Relaxed structures: NbW8

The outermost plane of W on both faces of a (100) film of NbW8 was replaced by Mo or Ta. The film has 18 atoms in its cell. They relaxed, at the in-plane lattice that an earlier step gave it.

A (100) film of NbW8, about 10 Å thick, relaxed in PBEsol:
18
Lattice="9.4965 0 0 0 3.1656 0 0 0 20.9492" pbc="T T F"
W 0 0 6.574
W 2.764 0 6.634
W 6.733 0 6.634
Nb 4.748 1.583 7.924
W 1.522 1.583 8.174
W 7.975 1.583 8.174
W 3.156 0 9.659
W 6.341 0 9.659
W 0 0 9.799
W 4.748 1.583 11.15
W 1.592 1.583 11.29
W 7.904 1.583 11.29
W 3.227 0 12.775
W 6.27 0 12.775
Nb 0 0 13.025
W 1.984 1.583 14.316
W 7.512 1.583 14.316
W 4.748 1.583 14.376

A (100) film of NbW8, about 10 Å thick, relaxed in r2SCAN:
18
Lattice="9.4965 0 0 0 3.1656 0 0 0 20.9492" pbc="T T F"
W 0 0 6.515
W 2.731 0 6.59
W 6.766 0 6.59
Nb 4.748 1.583 7.895
W 1.518 1.583 8.158
W 7.979 1.583 8.158
W 3.153 0 9.654
W 6.343 0 9.654
W 0 0 9.799
W 4.748 1.583 11.15
W 1.595 1.583 11.295
W 7.902 1.583 11.295
W 3.231 0 12.792
W 6.266 0 12.792
Nb 0 0 13.054
W 2.018 1.583 14.359
W 4.748 1.583 14.435
W 7.479 1.583 14.359

A (100) film of NbW8, about 10 Å thick, with Mo for the outermost W, relaxed in PBEsol:
18
Lattice="9.4965 0 0 0 3.1656 0 0 0 20.8024" pbc="T T F"
Mo 0 0 6.569
Mo 2.887 0 6.59
Mo 6.61 0 6.59
Nb 4.748 1.583 7.904
W 1.548 1.583 8.064
W 7.949 1.583 8.064
W 3.157 0 9.606
W 6.34 0 9.606
W 0 0 9.682
W 4.748 1.583 11.12
W 1.591 1.583 11.196
W 7.905 1.583 11.196
W 3.201 0 12.739
W 6.296 0 12.739
Nb 0 0 12.899
Mo 1.861 1.583 14.212
Mo 4.748 1.583 14.233
Mo 7.635 1.583 14.212

A (100) film of NbW8, about 10 Å thick, with Mo for the outermost W, relaxed in r2SCAN:
18
Lattice="9.4965 0 0 0 3.1656 0 0 0 20.8024" pbc="T T F"
Mo 0 0 6.48
Mo 2.798 0 6.539
Mo 6.698 0 6.539
Nb 4.748 1.583 7.859
W 1.535 1.583 8.062
W 7.962 1.583 8.062
W 3.156 0 9.596
W 6.341 0 9.596
W 0 0 9.689
W 4.748 1.583 11.113
W 1.593 1.583 11.207
W 7.904 1.583 11.207
W 3.214 0 12.74
W 6.283 0 12.74
Nb 0 0 12.943
Mo 1.95 1.583 14.263
Mo 4.748 1.583 14.323
Mo 7.547 1.583 14.263

A (100) film of NbW8, about 10 Å thick, with Ta for the outermost W, relaxed in PBEsol:
18
Lattice="9.4965 0 0 0 3.1656 0 0 0 20.8024" pbc="T T F"
Ta 0 0 6.395
Ta 2.835 0 6.459
Ta 6.662 0 6.459
Nb 4.748 1.583 7.889
W 1.522 1.583 8.111
W 7.974 1.583 8.111
W 3.159 0 9.56
W 6.338 0 9.56
W 0 0 9.684
W 4.748 1.583 11.118
W 1.589 1.583 11.242
W 7.907 1.583 11.242
W 3.226 0 12.691
W 6.27 0 12.691
Nb 0 0 12.913
Ta 1.913 1.583 14.343
Ta 7.583 1.583 14.343
Ta 4.748 1.583 14.408

A (100) film of NbW8, about 10 Å thick, with Ta for the outermost W, relaxed in r2SCAN:
18
Lattice="9.4965 0 0 0 3.1656 0 0 0 20.8024" pbc="T T F"
Ta 0 0 6.338
Ta 2.817 0 6.41
Ta 6.68 0 6.41
Nb 4.748 1.583 7.859
W 1.521 1.583 8.095
W 7.976 1.583 8.095
W 3.157 0 9.557
W 6.339 0 9.557
W 0 0 9.68
W 4.748 1.583 11.123
W 1.591 1.583 11.246
W 7.905 1.583 11.246
W 3.228 0 12.707
W 6.269 0 12.707
Nb 0 0 12.944
Ta 1.931 1.583 14.393
Ta 7.565 1.583 14.393
Ta 4.748 1.583 14.464
